TiMoSi2 (C2/m)

This crystal was derived from TiNbSi2 (C2/m; itself made from TiSi by substitution) by replacing Nb by Mo.

We optimised the atoms and lattice with plane-wave r2SCAN in our DFT code, keeping the symmetry. For comparison we relaxed it with PBEsol (our DFT code).

Computing times, on virtual CPUs of a shared AMD EPYC server
Method | k-points | One run
r2SCAN (our DFT code) | 9×9×14 | 60 s on 1 CPU
r2SCAN (VASP) | 9×9×14 | not given
PBEsol (our DFT code) | 9×9×14 | 45 s on 1 CPU
MS-B86bl (VASP) | 9×9×14 | not given
r2SCAN (our DFT code, second run) | 9×9×14 | 36 s on 1 CPU
HSE06 (our DFT code) | 7×7×11 | 56 s on 2 CPUs
One run is the wall time to compute the 4-atom cell from scratch, at fixed geometry with those k-points, plus any analysis of its bands, orbitals and charges, which differs between methods.

A machine-learned potential finds that this structure, once disturbed, distorts and gains at least 73 meV per atom. The plasma energy is the unscreened one, from the bands' slopes on the Fermi surface, which was sampled on a fine grid of its own, and not on the k-mesh. It is not the plasmon's energy, which is shifted by transitions between bands. Among metals that have been measured, Drude fits to optical data mostly come within 10% of such values for simple and noble metals. They are up to about 40% lower for transition metals and their compounds, and lower still for strongly correlated ones. The mean over directions is a root mean square. The product ρλ of resistivity and mean free path follows from the Fermi surface alone, which was sampled on a fine grid of its own, and not on the k-mesh. It assumes one mean free path λ for all electrons, and gives neither ρ nor λ by itself. The smaller it is, the less resistivity a thin film's or wire's surfaces add. As a guide to real films it is rough: among metals that have been measured, fits to resistivity against thickness match it for some, and are larger for most, at times tenfold. The mean over directions is a harmonic one.

The crystal is monoclinic (C2/m). Its primitive cell in POSCAR format:
TiMoSi2
1.0
2.7861 -3.6919 -0.1446
2.7861 3.6919 -0.1446
-0.5655 0 2.8199
Si Ti Mo
2 1 1
Direct
0 0.5 0
0.5 0 0
0.5 0.5 0.5
0 0 0.5

Formation energy (eV/atom): r2SCAN gives −0.297, PBEsol gives −0.394
Volume per atom (Å³): r2SCAN gives 14.35, PBEsol gives 14.15
Drude plasma energy (mean over directions), in eV: r2SCAN gives 5.75, PBEsol gives 5.68
Resistivity times mean free path, ρλ (mean over directions), in 10⁻¹⁶ Ω m²: r2SCAN gives 8.68, PBEsol gives 8.42

It has no band gap in r2SCAN, and the states at the Fermi level are mainly Mo d and Ti d. It has none in HSE06 either.

At 0 K, PBEsol finds it unstable, with imaginary vibration at the zone centre (down to 86i cm⁻¹).